Computed properties of P8TeSe3 (P3m1)

P8TeSe3 was derived from Bi8TeSe3 (P3m1; itself made from Bi2Se by substitution) by replacing Bi by P.

We optimised the atoms and lattice with plane-wave rVV10 in VASP, keeping the symmetry. For comparison we relaxed it with LDA (our DFT code).

Computing times, on virtual CPUs of a shared Intel Xeon (Granite Rapids) server
Method | k-points | One run
rVV10 (VASP) | 10×10×2 | not given
LDA (our DFT code) | 10×10×2 | 45 s on 1 CPU
r2SCAN (our DFT code) | 10×10×2 | 72 s on 1 CPU
One run is the wall time to compute the 12-atom cell from scratch, at fixed geometry with those k-points, plus any analysis of its bands, orbitals and charges, which differs between methods.

An atom moved by 0.9 Å as the cell relaxed, so its bonds may not be those that it was built with. The density of states is a broadened average over interpolated bands, and can be 20% or more from the value at the Fermi level itself. The formation energy's elemental references include orthorhombic P. The geometry comes from the rVV10 functional, which tends to make lattice constants too large, by up to about 3%.

data_P8TeSe3
_symmetry_space_group_name_H-M 'P3m1'
_symmetry_Int_Tables_number 156
_cell_length_a 3.5
_cell_length_b 3.5
_cell_length_c 24.49
_cell_angle_alpha 90
_cell_angle_beta 90
_cell_angle_gamma 120
loop_
_atom_site_label
_atom_site_fract_x
_atom_site_fract_y
_atom_site_fract_z
Se1 0.6667 0.3333 0.2208
Se2 0.3333 0.6667 0.6423
Se3 0.3333 0.6667 0.3464
Te1 0 0 0.7822
P1 0.6667 0.3333 0.4696
P2 0 0 0.5183
P3 0.6667 0.3333 0.705
P4 0 0 0.2838
P5 0.6667 0.3333 0.9628
P6 0 0 0.0529
P7 0.3333 0.6667 0.9152
P8 0.3333 0.6667 0.1007

In rVV10 it is unstable against its elements.

Property | rVV10 | LDA
Formation energy (eV/atom) | 0.110 | 0.029
Volume per atom (Å³) | 21.65 | 18.82
Density of states within 0.4 eV of E_F (states/eV per atom) | 0.29 | 0.27

It has no band gap in rVV10, and the states at the Fermi level are mainly Se p and P p.